Relaxed structures from a DFT study of Rh on Al's site in Al2O3 (R-3c)

They can include metastable forms and reference structures, such as a clean host or a free molecule. Learned potentials proposed many of the starting structures, and made any amorphous part.

A periodic cell (Al31O48Rh, charge -4), relaxed in r2SCAN:
80
Lattice="-4.7595 -8.2436 0 -9.5189 0 0 -4.7595 -2.7479 -8.6638" pbc="T T T"
Al -7.139 -4.158 -8.463
Al -9.491 -8.265 -8.419
Al -14.249 -8.2 -8.418
Al -11.879 -4.136 -8.328
O -6.372 -5.613 -7.678
O -6.565 -2.636 -7.685
O -13.356 -9.587 -7.598
O -8.453 -9.46 -7.631
O -11.14 -8.373 -7.58
O -15.846 -8.334 -7.579
O -8.757 -6.782 -7.589
O -13.514 -6.741 -7.56
O -10.865 -5.629 -7.631
O -8.789 -4.243 -7.602
Rh -14.075 -3.416 -7.562
O -11.066 -2.577 -7.632
Al -9.478 -2.724 -6.755
Al -11.89 -6.909 -6.684
Al -7.114 -6.913 -6.744
O -12.577 -4.338 -6.703
Al -16.719 -9.654 -6.282
Al -11.771 -9.701 -6.276
Al -9.489 -5.531 -6.292
Al -14.21 -5.385 -6.242
O -14.976 -9.745 -5.425
O -12.596 -8.243 -5.409
O -7.852 -8.106 -5.419
O -15.184 -6.871 -5.423
O -10.399 -6.892 -5.41
O -7.867 -5.615 -5.404
O -10.222 -4.046 -5.439
O -8.045 -2.789 -5.43
O -10.285 -9.684 -5.309
O -12.649 -5.873 -5.207
O -5.509 -4.142 -5.193
O -12.687 -2.532 -5.138
Al -12 -4.158 -4.886
Al -14.253 -8.261 -4.582
Al -9.499 -8.267 -4.568
Al -7.139 -4.143 -4.539
Al -4.752 -2.746 -4.247
Al -7.119 -6.879 -4.109
Al -9.538 -2.772 -4.104
Al -11.875 -6.92 -4.006
O -6.225 -8.262 -3.292
O -8.771 -6.973 -3.257
O -3.814 -4.153 -3.285
O -8.585 -4.137 -3.255
O -10.952 -8.249 -3.213
O -13.566 -7.042 -3.212
O -11.119 -5.434 -3.226
O -6.433 -5.437 -3.184
O -11.106 -2.891 -3.221
O -6.409 -2.869 -3.214
O -8.775 -1.3 -3.246
O -4.064 -1.238 -3.217
Al -2.4 -1.407 -2.482
Al -9.501 -5.502 -2.397
Al -4.731 -5.506 -2.427
Al -7.124 -1.393 -2.377
Al -11.869 -4.125 -2.034
Al -14.257 -8.279 -1.86
Al -9.522 -8.26 -1.926
Al -7.113 -4.123 -1.92
O -12.523 -8.293 -1.203
O -10.539 -1.415 -1.221
O -7.895 -8.347 -1.128
O -5.482 -6.768 -1.079
O -10.206 -6.748 -1.093
O -12.783 -5.483 -1.141
O -8.037 -5.486 -1.074
O -5.463 -4.266 -1.101
O -10.212 -4.234 -1.095
O -7.849 -2.654 -1.079
O -3.149 -2.66 -1.149
O -5.669 -1.394 -1.062
Al -4.74 -2.783 -0.258
Al -7.156 -6.893 -0.244
Al -11.864 -6.845 -0.243
Al -9.557 -2.679 -0.209

A periodic cell (Al31O48Rh, charge -4), relaxed in r2SCAN:
80
Lattice="-4.7595 -8.2436 0 -9.5189 0 0 -4.7595 -2.7479 -8.6638" pbc="T T T"
Al -14.2 -8.244 -8.425
Al -7.193 -4.221 -8.438
Al -11.877 -4.128 -8.391
Al -9.554 -8.319 -8.348
Rh -9.754 -10.584 -7.65
O -13.39 -9.596 -7.578
O -8.209 -9.359 -7.576
O -15.763 -8.29 -7.584
O -11.287 -8.221 -7.586
O -13.554 -6.802 -7.579
O -8.79 -6.78 -7.576
O -10.975 -5.525 -7.572
O -6.226 -5.536 -7.589
O -13.438 -4.458 -7.616
O -8.864 -4.306 -7.597
O -11.093 -2.667 -7.568
O -6.893 -2.857 -7.43
Al -7.099 -6.919 -6.738
Al -11.963 -6.836 -6.707
Al -9.46 -2.754 -6.73
Al -11.828 -9.645 -6.252
Al -9.522 -5.517 -6.272
Al -14.287 -5.38 -6.264
Al -16.642 -9.684 -6.202
O -14.986 -9.736 -5.389
O -12.627 -8.137 -5.384
O -7.852 -8.119 -5.408
O -15.181 -6.851 -5.398
O -10.431 -6.859 -5.388
O -12.608 -5.601 -5.409
O -7.88 -5.611 -5.433
O -10.234 -4.039 -5.403
O -8.098 -2.75 -5.355
O -10.315 -9.639 -5.272
O -5.513 -4.079 -5.316
O -12.706 -2.735 -5.298
Al -9.502 -8.236 -4.551
Al -11.881 -4.122 -4.558
Al -7.134 -4.122 -4.581
Al -14.264 -8.239 -4.443
Al -4.753 -2.746 -4.293
Al -11.893 -6.884 -4.088
Al -7.113 -6.87 -4.106
Al -9.502 -2.736 -4.077
O -6.262 -8.277 -3.318
O -8.773 -6.975 -3.255
O -13.508 -6.943 -3.287
O -6.452 -5.346 -3.296
O -3.819 -4.121 -3.256
O -10.961 -8.214 -3.199
O -11.145 -5.398 -3.247
O -8.611 -4.137 -3.248
O -11.137 -2.893 -3.22
O -6.403 -2.856 -3.248
O -8.767 -1.286 -3.246
O -4.019 -1.267 -3.244
Al -4.756 -5.497 -2.472
Al -9.499 -5.505 -2.396
Al -7.149 -1.381 -2.421
Al -2.349 -1.372 -2.45
Al -7.115 -4.135 -1.953
Al -9.501 -8.285 -1.933
Al -11.904 -4.138 -1.936
O -5.682 -6.633 -1.416
Al -14.31 -8.185 -1.31
O -12.5 -8.362 -1.085
O -7.86 -8.392 -1.111
O -10.2 -6.777 -1.097
O -12.807 -5.518 -1.125
O -8.06 -5.501 -1.095
O -10.237 -4.257 -1.1
O -5.482 -4.235 -1.094
O -7.85 -2.669 -1.123
O -3.134 -2.683 -1.079
O -10.476 -1.516 -1.131
O -5.658 -1.407 -1.081
Al -7.072 -6.912 -0.202
Al -11.796 -6.818 -0.22
Al -9.476 -2.801 -0.212
Al -4.784 -2.798 -0.234

A periodic cell (Al75O114Rh), relaxed in r2SCAN:
190
Lattice="7.1392 9.6176 4.3319 11.8987 -1.3739 -4.3319 -4.7595 10.9915 -4.3319" pbc="T T T"
O 7.921 8.025 -7.616
O 5.368 9.736 -7.616
O 8.126 11.092 -7.616
Rh 7.141 9.618 -6.664
Al 7.147 6.844 -6.271
Al 4.732 10.998 -6.271
Al 9.537 11.011 -6.271
O 8.79 4.231 -5.415
O 6.215 5.486 -5.417
O 10.978 5.496 -5.417
O 4.023 6.755 -5.412
O 8.794 6.757 -5.413
O 1.65 8.353 -5.417
O 11.175 8.351 -5.412
O 3.833 9.615 -5.413
O 1.648 10.881 -5.415
O 11.179 10.884 -5.417
O 4.022 12.483 -5.417
O 8.789 12.481 -5.413
O 6.217 13.747 -5.412
O 10.978 13.741 -5.415
O 8.788 15.003 -5.417
O 6.399 8.282 -5.343
O 8.665 9.645 -5.342
O 6.351 10.926 -5.343
Al 7.139 4.12 -4.573
Al 11.9 4.128 -4.575
Al 0.004 8.239 -4.575
Al 4.73 8.237 -4.554
Al 9.539 8.222 -4.554
Al 2.377 12.366 -4.574
Al 7.147 12.394 -4.554
Al 11.9 12.367 -4.574
Al 9.512 16.486 -4.575
Al 11.89 1.395 -4.104
Al 4.759 5.493 -4.092
Al 9.516 5.489 -4.093
Al -2.358 9.614 -4.104
Al 2.374 9.623 -4.093
Al 11.901 9.619 -4.092
Al 4.756 13.741 -4.092
Al 9.525 13.741 -4.093
Al 11.884 17.844 -4.104
Al 7.139 9.618 -4.04
O 7.867 2.862 -3.252
O 12.628 2.875 -3.255
O 5.681 4.121 -3.25
O 10.439 4.122 -3.251
O 3.109 5.386 -3.25
O 12.627 5.389 -3.252
O 0.733 6.979 -3.252
O -1.446 8.235 -3.255
O 0.729 9.507 -3.251
O 12.627 11.104 -3.25
O 0.924 12.365 -3.252
O 3.107 13.628 -3.25
O 12.625 13.626 -3.252
O 5.489 15.224 -3.25
O 10.248 15.223 -3.251
O 8.056 16.485 -3.252
O 10.234 17.743 -3.255
O 8.033 0.014 -3.248
O 10.246 1.262 -3.245
O 7.866 5.385 -3.25
O 5.48 6.976 -3.238
O 10.248 6.975 -3.246
O 3.295 8.247 -3.246
O 8.066 8.24 -3.232
O 12.818 8.244 -3.25
O 5.482 9.504 -3.233
O 10.256 9.502 -3.238
O -1.651 11.104 -3.246
O 3.11 11.104 -3.25
O 7.868 11.109 -3.232
O 5.681 12.375 -3.238
O 10.44 12.364 -3.249
O -1.626 13.645 -3.248
O 7.873 13.632 -3.246
O 15.009 15.194 -3.248
O 12.821 16.487 -3.246
Al 9.518 2.749 -2.407
Al 4.758 2.75 -2.408
Al 14.278 2.754 -2.411
Al -2.375 6.866 -2.411
Al 2.379 6.869 -2.406
Al 7.136 6.865 -2.401
Al 11.899 6.87 -2.406
Al 0.001 10.992 -2.407
Al 4.757 10.996 -2.401
Al 9.523 10.991 -2.401
Al 14.276 10.99 -2.408
Al 2.381 15.113 -2.409
Al 7.138 15.114 -2.406
Al 11.897 15.112 -2.407
Al 9.513 19.232 -2.411
Al 4.759 0.001 -1.928
Al 2.382 4.127 -1.932
Al 7.139 4.122 -1.926
Al 11.898 4.125 -1.93
Al 0.002 8.242 -1.93
Al 4.758 8.244 -1.914
Al 9.518 8.242 -1.914
Al 14.272 8.243 -1.931
Al 2.379 12.365 -1.927
Al 7.14 12.366 -1.914
Al 11.898 12.366 -1.927
Al 16.656 12.365 -1.928
Al 0 16.487 -1.928
Al 4.762 16.482 -1.932
Al 9.516 16.485 -1.93
O 4.034 1.488 -1.086
O 6.217 2.75 -1.084
O 1.462 2.761 -1.102
O -0.731 4.016 -1.086
O 4.033 4.015 -1.087
O 8.789 4.012 -1.085
O 1.651 5.611 -1.086
O 6.41 5.607 -1.082
O 11.168 5.607 -1.086
O 15.924 5.604 -1.086
O 3.836 6.871 -1.082
O 8.597 6.868 -1.079
O 13.352 6.869 -1.086
O 1.651 8.133 -1.086
O 6.41 8.133 -1.078
O 11.169 8.131 -1.082
O 15.915 8.13 -1.102
O 4.028 9.73 -1.079
O 8.789 9.729 -1.078
O 13.544 9.73 -1.087
O 1.459 10.991 -1.085
O 6.217 10.991 -1.078
O 10.976 10.992 -1.082
O 15.731 10.993 -1.086
O 4.029 12.254 -1.082
O 8.791 12.255 -1.079
O 13.547 12.253 -1.084
O 1.652 13.85 -1.084
O 11.168 13.85 -1.085
O 6.411 13.851 -1.082
O 3.839 15.108 -1.088
O 8.597 15.113 -1.087
O 1.651 16.371 -1.086
O 6.412 16.373 -1.086
O 4.039 17.962 -1.102
O 6.222 19.233 -1.086
Al 2.385 1.385 -0.254
Al 16.645 9.617 -0.255
Al 2.386 17.85 -0.255
Al 4.759 5.497 -0.242
Al 9.519 5.494 -0.242
Al 2.377 9.617 -0.242
Al 7.139 9.618 -0.232
Al 11.897 9.617 -0.242
Al 4.76 13.738 -0.242
Al 9.519 13.741 -0.242
Al 4.768 2.753 0.238
Al 2.379 6.871 0.238
Al 7.14 6.869 0.244
Al 11.897 6.869 0.238
Al 4.757 10.991 0.244
Al 9.519 10.993 0.244
Al 14.269 10.997 0.238
Al 2.379 15.103 0.238
Al 7.14 15.113 0.238
O 5.492 4.237 1.08
O 3.302 5.5 1.081
O 8.061 5.493 1.079
O 5.488 6.761 1.083
O 10.25 6.756 1.077
O 3.105 8.354 1.077
O 7.866 8.354 1.085
O 12.623 8.354 1.081
O 5.681 9.619 1.085
O 10.438 9.617 1.083
O 3.105 10.881 1.079
O 7.869 10.88 1.085
O 12.621 10.882 1.081
O 5.49 12.476 1.083
O 10.25 12.479 1.079
O 3.302 13.733 1.08
O 8.061 13.743 1.077
O 5.491 14.999 1.081
Al 4.755 8.247 1.921
Al 9.518 8.239 1.921
Al 7.143 12.367 1.922
Al 7.139 9.618 2.417
O 6.214 8.242 3.252
O 8.792 9.504 3.252
O 6.41 11.106 3.252

A periodic cell (Al75O114Rh, charge +2, atomic moments summing to 1.9 μB), relaxed in r2SCAN:
190
Lattice="7.1392 9.6176 4.3319 11.8987 -1.3739 -4.3319 -4.7595 10.9915 -4.3319" pbc="T T T"
O 7.9 8.123 -7.588
O 5.479 9.69 -7.616
O 8.05 11.047 -7.602
Rh 7.141 9.621 -6.664
Al 7.14 6.781 -6.257
Al 4.686 11.041 -6.252
Al 9.603 11.034 -6.265
O 8.786 4.244 -5.421
O 6.212 5.474 -5.411
O 10.972 5.504 -5.42
O 4.035 6.756 -5.42
O 8.784 6.777 -5.43
O 6.418 8.298 -5.38
O 1.664 8.355 -5.419
O 11.167 8.358 -5.419
O 3.86 9.617 -5.431
O 8.633 9.659 -5.385
O 1.665 10.878 -5.421
O 6.364 10.896 -5.368
O 11.192 10.883 -5.411
O 4.018 12.494 -5.408
O 8.779 12.458 -5.436
O 6.216 13.739 -5.419
O 10.97 13.728 -5.421
O 8.787 14.99 -5.419
Al 7.141 4.108 -4.564
Al 11.902 4.139 -4.58
Al 0.014 8.234 -4.581
Al 2.369 12.371 -4.563
Al 11.911 12.37 -4.564
Al 9.504 16.478 -4.58
Al 4.71 8.232 -4.544
Al 9.553 8.205 -4.538
Al 7.156 12.416 -4.544
Al 11.863 1.426 -4.126
Al 4.758 5.486 -4.086
Al 9.517 5.48 -4.09
Al -2.32 9.626 -4.137
Al 2.37 9.627 -4.09
Al 11.909 9.618 -4.087
Al 4.754 13.747 -4.085
Al 9.536 13.744 -4.09
Al 11.872 17.797 -4.132
Al 7.131 9.619 -3.946
O 8.073 -0.014 -3.257
O 7.872 2.853 -3.25
O 12.622 2.864 -3.257
O 10.441 4.117 -3.255
O 3.11 5.387 -3.251
O 7.868 5.383 -3.253
O 12.626 5.384 -3.254
O 0.728 6.984 -3.254
O 5.489 6.987 -3.257
O -1.458 8.252 -3.257
O 3.296 8.25 -3.25
O 0.725 9.508 -3.255
O 10.242 9.502 -3.259
O 3.109 11.103 -3.252
O 0.919 12.366 -3.251
O 5.689 12.362 -3.256
O 10.443 12.364 -3.254
O -1.655 13.63 -3.258
O 7.88 13.628 -3.251
O 12.632 13.629 -3.25
O 10.254 15.226 -3.255
O 15.014 15.231 -3.26
O 8.065 16.484 -3.253
O 10.253 17.741 -3.256
O 10.241 1.239 -3.237
O 5.685 4.12 -3.247
O 10.244 6.972 -3.248
O 8.063 8.236 -3.244
O 12.819 8.242 -3.25
O 5.476 9.507 -3.238
O -1.662 11.116 -3.241
O 7.878 11.109 -3.244
O 12.629 11.103 -3.246
O 3.108 13.626 -3.246
O 5.492 15.223 -3.25
O 12.841 16.485 -3.245
Al 4.763 2.749 -2.412
Al 9.516 2.763 -2.403
Al 14.27 2.764 -2.418
Al -2.36 6.868 -2.417
Al 2.376 6.869 -2.408
Al 7.135 6.854 -2.395
Al 11.902 6.867 -2.407
Al 0.016 10.986 -2.405
Al 4.748 11.003 -2.393
Al 9.537 10.995 -2.395
Al 14.277 10.99 -2.41
Al 2.382 15.109 -2.412
Al 7.142 15.116 -2.408
Al 11.89 15.099 -2.403
Al 9.512 19.218 -2.415
Al 4.775 -0.001 -1.939
Al 2.383 4.128 -1.93
Al 7.139 4.119 -1.921
Al 11.895 4.127 -1.931
Al 0.006 8.246 -1.93
Al 4.754 8.241 -1.904
Al 9.525 8.239 -1.903
Al 14.274 8.24 -1.93
Al 2.38 12.367 -1.921
Al 7.141 12.371 -1.904
Al 11.904 12.363 -1.921
Al 16.653 12.375 -1.938
Al -0.006 16.473 -1.941
Al 4.765 16.483 -1.93
Al 9.519 16.48 -1.93
O 4.047 1.482 -1.09
O 1.453 2.747 -1.083
O 6.218 2.749 -1.082
O -0.736 4.018 -1.088
O 4.03 4.007 -1.084
O 8.791 4.013 -1.084
O 1.649 5.61 -1.088
O 6.409 5.607 -1.085
O 11.17 5.607 -1.086
O 15.928 5.595 -1.091
O 3.837 6.869 -1.084
O 8.596 6.869 -1.081
O 13.358 6.865 -1.087
O 1.652 8.133 -1.087
O 6.412 8.134 -1.084
O 11.173 8.131 -1.085
O 15.938 8.123 -1.084
O 4.032 9.731 -1.079
O 8.789 9.728 -1.085
O 13.557 9.726 -1.081
O 1.46 10.988 -1.084
O 6.221 10.989 -1.084
O 10.98 10.988 -1.085
O 15.735 11.002 -1.089
O 4.033 12.255 -1.084
O 8.793 12.252 -1.081
O 13.551 12.25 -1.082
O 1.654 13.849 -1.082
O 11.169 13.848 -1.084
O 6.412 13.852 -1.085
O 3.837 15.117 -1.082
O 8.599 15.111 -1.087
O 1.641 16.36 -1.092
O 6.414 16.377 -1.087
O 4.033 17.98 -1.082
O 6.228 19.237 -1.091
Al 2.415 1.388 -0.283
Al 16.637 9.637 -0.286
Al 2.374 17.814 -0.288
Al 4.758 5.494 -0.248
Al 9.521 5.495 -0.242
Al 2.38 9.616 -0.242
Al 7.141 9.617 -0.237
Al 11.904 9.615 -0.246
Al 4.761 13.742 -0.246
Al 9.52 13.739 -0.242
Al 4.772 2.756 0.234
Al 2.378 6.871 0.236
Al 7.142 6.866 0.243
Al 11.9 6.866 0.237
Al 4.758 10.991 0.245
Al 9.523 10.993 0.243
Al 14.272 10.993 0.235
Al 2.383 15.097 0.236
Al 7.143 15.114 0.237
O 5.488 4.233 1.08
O 3.301 5.497 1.077
O 8.063 5.496 1.086
O 5.492 6.759 1.085
O 10.25 6.756 1.08
O 3.107 8.354 1.08
O 7.869 8.356 1.088
O 12.63 8.351 1.078
O 5.685 9.617 1.09
O 10.443 9.618 1.082
O 3.111 10.878 1.087
O 7.87 10.878 1.088
O 12.632 10.877 1.081
O 5.49 12.475 1.083
O 10.249 12.476 1.085
O 3.305 13.739 1.082
O 8.063 13.741 1.081
O 5.492 15.002 1.078
Al 4.754 8.242 1.902
Al 9.525 8.24 1.902
Al 7.143 12.37 1.905
Al 7.143 9.618 2.402
O 6.232 8.235 3.267
O 8.792 9.516 3.264
O 6.407 11.1 3.261

A periodic cell (Al75O114Rh, charge -2, atomic moments summing to 2 μB), relaxed in r2SCAN:
190
Lattice="7.1392 9.6176 4.3319 11.8987 -1.3739 -4.3319 -4.7595 10.9915 -4.3319" pbc="T T T"
O 7.998 7.847 -7.657
O 5.176 9.759 -7.657
O 8.243 11.247 -7.657
Rh 7.139 9.618 -6.84
Al 7.141 6.924 -6.26
Al 4.805 10.963 -6.26
Al 9.471 10.966 -6.26
O 8.795 4.221 -5.406
O 6.212 5.484 -5.418
O 10.982 5.49 -5.418
O 4.012 6.75 -5.401
O 8.805 6.745 -5.402
O 11.186 8.344 -5.401
O 1.643 8.354 -5.417
O 3.819 9.611 -5.403
O 1.637 10.882 -5.405
O 11.182 10.881 -5.418
O 4.023 12.487 -5.418
O 8.793 12.496 -5.402
O 10.985 13.75 -5.406
O 6.218 13.759 -5.401
O 8.792 15.01 -5.417
O 6.381 8.204 -5.225
O 8.742 9.668 -5.226
O 6.294 10.981 -5.225
Al 7.138 4.132 -4.58
Al 11.9 4.128 -4.572
Al 0.005 8.239 -4.572
Al 2.389 12.361 -4.58
Al 11.89 12.36 -4.58
Al 9.513 16.485 -4.572
Al 4.742 8.234 -4.537
Al 9.536 8.233 -4.537
Al 7.14 12.386 -4.537
Al 7.139 9.618 -4.177
Al 11.89 1.39 -4.09
Al 4.763 5.497 -4.092
Al 9.516 5.493 -4.096
Al -2.362 9.617 -4.09
Al 2.379 9.621 -4.096
Al 11.895 9.62 -4.092
Al 4.759 13.735 -4.092
Al 9.522 13.738 -4.096
Al 11.889 17.846 -4.09
O 7.861 2.876 -3.253
O 12.628 2.9 -3.258
O 5.681 4.121 -3.251
O 3.106 5.386 -3.251
O 12.628 5.398 -3.253
O 0.741 6.974 -3.253
O -1.423 8.223 -3.258
O 12.82 8.24 -3.251
O 12.629 11.103 -3.251
O 0.939 12.363 -3.253
O 3.108 13.629 -3.251
O 12.616 13.614 -3.253
O 5.491 15.226 -3.251
O 8.049 16.48 -3.253
O 10.212 17.73 -3.258
O 7.967 0.063 -3.241
O 10.24 1.275 -3.248
O 10.435 4.125 -3.246
O 7.864 5.392 -3.246
O 5.451 6.945 -3.181
O 10.254 6.968 -3.24
O 3.288 8.245 -3.24
O 8.077 8.245 -3.208
O 0.734 9.509 -3.246
O 5.481 9.491 -3.208
O 10.298 9.492 -3.181
O -1.637 11.103 -3.248
O 3.117 11.103 -3.246
O 7.859 11.117 -3.208
O 5.668 12.416 -3.181
O 10.436 12.358 -3.246
O 7.876 13.639 -3.24
O -1.55 13.678 -3.242
O 15 15.112 -3.242
O 10.248 15.218 -3.246
O 12.813 16.475 -3.248
Al 9.514 2.739 -2.402
Al 14.285 2.73 -2.417
Al 4.756 2.755 -2.406
Al -2.399 6.873 -2.417
Al 2.381 6.873 -2.404
Al 7.134 6.883 -2.408
Al 11.895 6.869 -2.404
Al -0.005 11 -2.402
Al 4.774 10.989 -2.408
Al 9.509 10.98 -2.408
Al 14.274 10.984 -2.406
Al 2.388 15.113 -2.406
Al 7.141 15.11 -2.404
Al 11.908 15.114 -2.402
Al 9.531 19.25 -2.417
Al 4.757 0.001 -1.926
Al 2.389 4.138 -1.942
Al 7.142 4.13 -1.931
Al 11.902 4.122 -1.93
Al -0.002 8.241 -1.93
Al 4.766 8.247 -1.912
Al 9.513 8.248 -1.912
Al 14.26 8.244 -1.942
Al 2.386 12.359 -1.931
Al 7.138 12.358 -1.912
Al 11.89 12.363 -1.931
Al 16.658 12.363 -1.926
Al 0.002 16.489 -1.926
Al 4.768 16.471 -1.942
Al 9.517 16.49 -1.93
O 4.041 1.496 -1.09
O 1.476 2.781 -1.149
O 6.224 2.752 -1.086
O -0.729 4.019 -1.085
O 4.045 4.027 -1.099
O 8.788 4.016 -1.085
O 1.653 5.615 -1.088
O 6.417 5.607 -1.074
O 11.171 5.605 -1.087
O 15.921 5.602 -1.085
O 3.831 6.874 -1.072
O 8.6 6.868 -1.071
O 13.348 6.868 -1.088
O 1.648 8.132 -1.087
O 6.411 8.13 -1.06
O 11.169 8.125 -1.072
O 15.891 8.131 -1.149
O 4.027 9.727 -1.071
O 8.791 9.731 -1.06
O 13.528 9.733 -1.099
O 1.463 10.99 -1.085
O 6.215 10.991 -1.06
O 10.974 10.997 -1.074
O 15.722 10.996 -1.09
O 4.027 12.248 -1.074
O 8.79 12.258 -1.071
O 13.542 12.258 -1.086
O 1.651 13.843 -1.086
O 11.166 13.847 -1.085
O 6.417 13.854 -1.072
O 3.845 15.093 -1.099
O 8.598 15.116 -1.088
O 1.654 16.361 -1.09
O 6.415 16.37 -1.088
O 4.05 17.94 -1.149
O 6.225 19.231 -1.085
Al 2.396 1.422 -0.246
Al 4.763 5.502 -0.24
Al 9.523 5.495 -0.245
Al 2.377 9.614 -0.245
Al 7.139 9.618 -0.219
Al 11.891 9.618 -0.24
Al 16.608 9.607 -0.247
Al 4.763 13.733 -0.24
Al 9.517 13.743 -0.245
Al 2.413 17.823 -0.246
Al 4.793 2.759 0.241
Al 2.379 6.867 0.239
Al 7.142 6.869 0.246
Al 11.901 6.87 0.239
Al 4.757 10.989 0.246
Al 9.517 10.995 0.246
Al 14.252 11.015 0.241
Al 2.373 15.079 0.241
Al 7.137 15.115 0.239
O 5.509 4.247 1.077
O 3.306 5.499 1.084
O 8.065 5.486 1.072
O 5.488 6.764 1.088
O 10.258 6.755 1.068
O 3.1 8.348 1.068
O 7.866 8.355 1.091
O 12.623 8.357 1.084
O 5.682 9.62 1.091
O 10.436 9.614 1.088
O 3.098 10.882 1.071
O 7.869 10.878 1.091
O 12.604 10.891 1.077
O 5.493 12.475 1.088
O 10.254 12.485 1.071
O 3.303 13.714 1.078
O 8.059 13.75 1.068
O 5.489 14.997 1.084
Al 9.515 8.23 1.93
Al 4.75 8.254 1.929
Al 7.153 12.369 1.93
Al 7.139 9.618 2.451
O 6.212 8.231 3.256
O 8.803 9.508 3.256
O 6.402 11.114 3.256

A periodic cell (Al75O114Rh, charge -4), relaxed in r2SCAN:
190
Lattice="7.1392 9.6176 4.3319 11.8987 -1.3739 -4.3319 -4.7595 10.9915 -4.3319" pbc="T T T"
O 7.964 7.829 -7.641
O 5.24 9.753 -7.616
Rh 7.707 9.846 -7.477
O 7.888 11.742 -7.059
Al 7.116 6.971 -6.244
Al 4.887 10.931 -6.248
Al 9.425 11.015 -6.207
O 8.784 4.228 -5.411
O 6.214 5.497 -5.417
O 10.969 5.506 -5.424
O 4.021 6.749 -5.398
O 8.792 6.752 -5.41
O 1.66 8.34 -5.413
O 11.192 8.344 -5.397
O 3.819 9.611 -5.406
O 1.636 10.874 -5.407
O 11.177 10.88 -5.414
O 4.031 12.476 -5.419
O 6.23 13.757 -5.414
O 11.008 13.765 -5.399
O 8.793 15.037 -5.408
O 6.38 8.276 -5.295
O 8.708 9.665 -5.225
O 6.3 10.942 -5.196
O 8.904 12.559 -5.241
Al 7.131 4.137 -4.581
Al 11.892 4.167 -4.575
Al 0.017 8.225 -4.577
Al 2.396 12.354 -4.588
Al 7.174 12.366 -4.583
Al 11.884 12.364 -4.579
Al 9.523 16.499 -4.575
Al 4.767 8.241 -4.547
Al 9.527 8.248 -4.544
Al 7.134 9.62 -4.237
Al 11.838 1.455 -4.065
Al 4.752 5.495 -4.083
Al 9.501 5.505 -4.1
Al -2.331 9.637 -4.1
Al 2.398 9.606 -4.098
Al 11.889 9.626 -4.092
Al 4.774 13.718 -4.093
Al 11.892 17.855 -4.064
Al 9.538 13.763 -4.042
O -1.392 11.036 -3.37
O 7.947 0.044 -3.273
O 10.154 1.3 -3.271
O 7.841 2.881 -3.252
O 12.629 3.034 -3.281
O 7.846 5.388 -3.258
O 12.618 5.455 -3.263
O 10.248 6.979 -3.256
O -1.423 8.22 -3.26
O 12.821 8.252 -3.255
O 3.126 11.101 -3.257
O 12.633 11.106 -3.257
O 3.119 13.628 -3.256
O 15.003 15.104 -3.266
O 5.495 15.214 -3.255
O 10.218 17.731 -3.25
O 5.664 4.117 -3.245
O 10.412 4.148 -3.242
O 3.102 5.371 -3.24
O 5.46 6.939 -3.202
O 0.738 6.957 -3.249
O 3.297 8.221 -3.248
O 8.07 8.24 -3.228
O 0.784 9.471 -3.228
O 5.478 9.473 -3.215
O 10.296 9.499 -3.184
O 7.867 11.123 -3.212
O 0.969 12.375 -3.244
O 5.67 12.415 -3.179
O 10.466 12.371 -3.211
O -1.621 13.614 -3.23
O 12.626 13.62 -3.247
O 7.872 13.655 -3.22
O 10.259 15.23 -3.226
O 8.056 16.48 -3.243
O 12.809 16.469 -3.241
Al 4.744 2.738 -2.397
Al 9.496 2.744 -2.398
Al 14.24 2.712 -2.395
Al -2.409 6.881 -2.424
Al 2.384 6.861 -2.399
Al 7.131 6.892 -2.414
Al 11.883 6.895 -2.409
Al 0.058 10.987 -2.396
Al 4.792 10.975 -2.417
Al 9.502 10.983 -2.397
Al 14.272 10.98 -2.41
Al 2.378 15.104 -2.418
Al 7.141 15.105 -2.394
Al 11.921 15.114 -2.389
Al 9.537 19.255 -2.415
Al 4.739 -0.028 -1.926
Al 2.351 4.094 -1.905
Al 7.129 4.124 -1.933
Al 11.903 4.144 -1.937
Al 0.001 8.245 -1.936
Al 4.774 8.247 -1.911
Al 14.275 8.238 -1.946
Al 9.487 8.255 -1.913
Al 7.139 12.342 -1.92
Al 2.403 12.363 -1.941
Al 11.886 12.363 -1.927
Al 16.655 12.363 -1.927
Al -0.01 16.498 -1.928
Al 4.767 16.462 -1.947
Al 9.524 16.487 -1.922
O 4.042 1.493 -1.098
O 1.432 2.726 -1.052
O 6.22 2.745 -1.086
O 4.018 4.007 -1.078
O 8.785 4.003 -1.092
O -0.74 4.056 -1.079
O 1.651 5.617 -1.09
O 6.4 5.584 -1.076
O 11.173 5.606 -1.091
O 15.929 5.609 -1.076
O 8.606 6.822 -1.126
O 3.832 6.865 -1.069
O 13.351 6.876 -1.084
O 1.65 8.126 -1.086
O 6.408 8.106 -1.08
O 11.165 8.117 -1.087
O 15.897 8.129 -1.124
O 3.995 9.728 -1.112
O 8.79 9.735 -1.069
O 13.52 9.733 -1.114
O 1.471 10.994 -1.088
O 6.208 10.986 -1.071
O 10.982 11.001 -1.075
O 15.688 11.011 -1.095
O 4.021 12.251 -1.077
O 8.804 12.275 -1.086
O 13.53 12.268 -1.084
O 1.651 13.837 -1.085
O 6.421 13.848 -1.061
O 11.171 13.85 -1.071
O 3.844 15.081 -1.107
O 8.605 15.113 -1.07
O 1.651 16.348 -1.102
O 6.416 16.352 -1.087
O 4.043 17.919 -1.149
O 6.271 19.157 -1.132
Al 9.521 5.483 -0.257
Al 2.396 1.291 -0.179
Al 4.751 5.486 -0.232
Al 2.38 9.611 -0.246
Al 11.888 9.613 -0.246
Al 16.554 9.621 -0.203
Al 4.765 13.725 -0.241
Al 9.518 13.733 -0.225
Al 2.422 17.775 -0.242
Al 7.132 9.6 -0.066
Al 4.76 2.725 0.246
Al 7.135 6.851 0.217
Al 11.908 6.864 0.236
Al 4.759 10.979 0.223
Al 9.505 10.979 0.243
Al 14.236 11.021 0.237
Al 2.373 15.064 0.233
Al 2.38 6.87 0.252
Al 7.136 15.097 0.251
O 10.261 6.722 1.046
O 7.909 8.262 0.973
O 5.604 9.601 0.998
O 10.476 9.592 1.031
O 7.887 10.925 1.041
O 5.488 4.219 1.075
O 3.293 5.484 1.091
O 8.061 5.459 1.055
O 5.483 6.742 1.089
O 3.103 8.348 1.078
O 12.64 8.345 1.068
O 3.094 10.882 1.066
O 12.607 10.889 1.076
O 5.472 12.494 1.066
O 10.241 12.474 1.092
O 3.295 13.716 1.077
O 8.053 13.733 1.101
O 5.481 15.004 1.083
Al 9.48 8.203 1.837
Al 4.811 8.292 1.915
Al 7.125 12.306 1.906
O 8.985 9.454 3.045
O 6.254 11.207 3.182
O 6.214 8.205 3.268
Al 7.227 9.711 3.302
